Crystal record: Mg2TaS3 (P-3m1)

This crystal was derived from Mg2VO3 (P-3m1) by replacing V by Ta, then replacing O by S.

VASP relaxed the cell in r2SCAN, with PBE PAW potentials (Mg, S, Ta_pv), a 520 eV cutoff, Gaussian smearing of 0.1 eV. That geometry also served for RPA@r2SCAN (VASP). A copy was also relaxed with PBEsol (VASP).

Computing times, on virtual CPUs of a shared Intel Xeon server
Method | k-points | One run
r2SCAN (VASP) | 12×12×4 | not given
PBEsol (VASP) | 12×12×4 | not given
rSCAN (GPAW) | 12×12×4 | 6.2 min on 4 CPUs
HSE06 (VASP) | 10×10×4 | not given
RPA@r2SCAN (VASP) | n/a | not given
One run is the wall time to compute the 6-atom cell from scratch, at fixed geometry with those k-points, plus any analysis of its bands, orbitals and charges, which differs between methods. HSE06 (VASP) takes its exact exchange from every second k-point along each axis. The RPA's time for a cell covers about twenty starts of its program, on the primitive cell and several k-meshes, which count as one run.

A machine-learned potential finds that this structure, once disturbed, distorts and gains at least 106 meV per atom. The formation energy's elemental references include the S8 molecule. The RPA's numerical error is about 5 meV per atom in a crystal with a clear gap and 15 in one without, or at times three times that, so it doesn't resolve smaller differences. The density of states is a broadened average over interpolated bands, and can be 20% or more from the value at the Fermi level itself.

Property | r2SCAN | PBEsol | RPA@r2SCAN
Formation energy (eV/atom) | −1.165 | −1.065 | −1.283
Volume per atom (Å³) | 16.56 | 16.32 | n/a
Bulk modulus (GPa) | 109 | 107 | n/a
Density of states at E_F (states/eV per atom) | 0.25 | 0.26 | n/a

It has no band gap in r2SCAN, and the states at the Fermi level are mainly Ta d. It has none in HSE06 either.

At 0 K, PBEsol finds no imaginary vibration at the zone centre, though the machine-learned potential SevenNet-0 finds it unstable, with imaginary vibration in a supercell of 24 atoms (down to 112i cm⁻¹).

data_Mg2TaS3
_symmetry_space_group_name_H-M 'P-3m1'
_symmetry_Int_Tables_number 164
_cell_length_a 3.477
_cell_length_b 3.477
_cell_length_c 9.494
_cell_angle_alpha 90
_cell_angle_beta 90
_cell_angle_gamma 120
loop_
_atom_site_label
_atom_site_fract_x
_atom_site_fract_y
_atom_site_fract_z
S1 0 0 0.5
S2 0.6667 0.3333 0.1698
Mg1 0.3333 0.6667 0.3381
Ta1 0 0 0